Computed properties of ZrIrRuSn (F-43m)

This crystal was derived from HfIrCoSn (F-43m) by replacing Hf by Zr, then replacing Co by Ru.

PBEsol: plane-wave DFT (VASP), gave the structure
PET-OMat-S: machine-learned potential, relaxed for itself

Computing times, on virtual CPUs of a shared Intel Xeon server
Method | k-points | One run
PBEsol (VASP) | 9×9×9 | not given
r2SCAN (VASP) | 9×9×9 | not given
HSE06 (VASP) | 5×5×5 | not given
PET-OMat-S | n/a | under 1 s on 1 CPU
PBEsol+DMFT (w2dynamics) | 14×14×14 | 4.5 min on 8 CPUs
One run is the wall time to compute the 8-atom cell from scratch, at fixed geometry with those k-points, plus any analysis of its bands, orbitals and charges, which differs between methods. DMFT's k-points and times are for primitive cells, which can have fewer atoms, and one run covers its bands and all the iterations of its loop.

A machine-learned potential finds that this structure, once disturbed, distorts and gains at least 63 meV per atom. The density of states is a broadened average over interpolated bands, and can be 20% or more from the value at the Fermi level itself. Bulk ZrIrRuSn was computed with one antiparallel order, which can lower its symmetry. At its relaxed geometry under PBEsol, the parallel order ends within 15 meV per magnetic atom, so the true order is left open.

Property | Method and value
Formation energy (eV/atom) | PBEsol gives −0.520, PET-OMat-S gives −0.507
Spin moment per atom (μB) | PBEsol gives 0.20
Volume per atom (Å³) | PBEsol gives 16.81, PET-OMat-S gives 17.38
Density of states within 0.4 eV of E_F (states/eV per atom) | PBEsol gives 0.77

It has no band gap in PBEsol, and the states at the Fermi level are mainly Ru d and Ir d. RPA@PBEsol in the program VASP has no result, as its orbitals don't keep the cell's spin state. Dynamical mean-field theory (PBEsol+DMFT in w2dynamics; U = 4.7 eV and J = 0.62 eV on Ru d) describes the paramagnet at 600 K. Such results depend on U and J. The paramagnet is a metal whose quasiparticles are damped, so its mass enhancement is rough. It has a mass enhancement of 1.3 and no large unscreened d moment.

At 0 K, PET-OMat-S finds it unstable against strain.

The crystal is cubic, F-43m (No. 216), with a = 6.454 Å. Its sites are Ru 4d (1/4, 1/4, 3/4); Sn 4a (0, 0, 0); Zr 4b (0, 0, 1/2); Ir 4c (1/4, 1/4, 1/4).